Computed properties of HfRh2AsP (P-3m1)

HfRh2AsP was built from HfCo2P2 (P-3m1) by replacing Co by Rh, then making a 2 + 2 superlattice of P and As (0001) planes (on the ordered crystal's own axes).

How was it computed?
We optimised the atoms and lattice with plane-wave r2SCAN in VASP, keeping the symmetry. For comparison we relaxed it with the machine-learned potential PET-OMat-S.

Computing times, on virtual CPUs of a shared Intel Xeon server
Method | k-points | One run
r2SCAN (VASP) | 10×10×3 | not given
r2SCAN (GPAW) | 10×10×3 | 10 min on 8 CPUs
MVS (VASP) | 10×10×3 | not given
PET-OMat-S | n/a | under 1 s on 1 CPU
One run is the wall time to compute the 10-atom cell from scratch, at fixed geometry with those k-points, plus any analysis of its bands, orbitals and charges, which differs between methods.

The formation energy's elemental references include orthorhombic P. The density of states is a broadened average over interpolated bands, and can be 20% or more from the value at the Fermi level itself.

Where are the atoms?
The crystal is trigonal (P-3m1). Its primitive cell in POSCAR format:
HfRh2AsP
1.0
3.9336 0 0
-1.9668 3.4066 0
0 0 12.1786
As P Rh Hf
2 2 4 2
Direct
0.6667 0.3333 0.3747
0.3333 0.6667 0.6253
0.6667 0.3333 0.8767
0.3333 0.6667 0.1233
0.6667 0.3333 0.167
0.6667 0.3333 0.6849
0.3333 0.6667 0.3151
0.3333 0.6667 0.833
0 0 0
0 0 0.5

What does the calculation predict?
Property | r2SCAN | PET-OMat-S
Formation energy (eV/atom) | −0.882 | −0.763
Volume per atom (Å³) | 16.32 | 16.64
Bulk modulus (GPa) | n/a | 159
Density of states within 0.4 eV of E_F (states/eV per atom) | 0.48 | n/a

It has no band gap in r2SCAN, and the states at the Fermi level are mainly Rh d and Hf d.

What is known of its stability?
At 0 K, PET-OMat-S finds no imaginary vibration in a supercell of 40 atoms.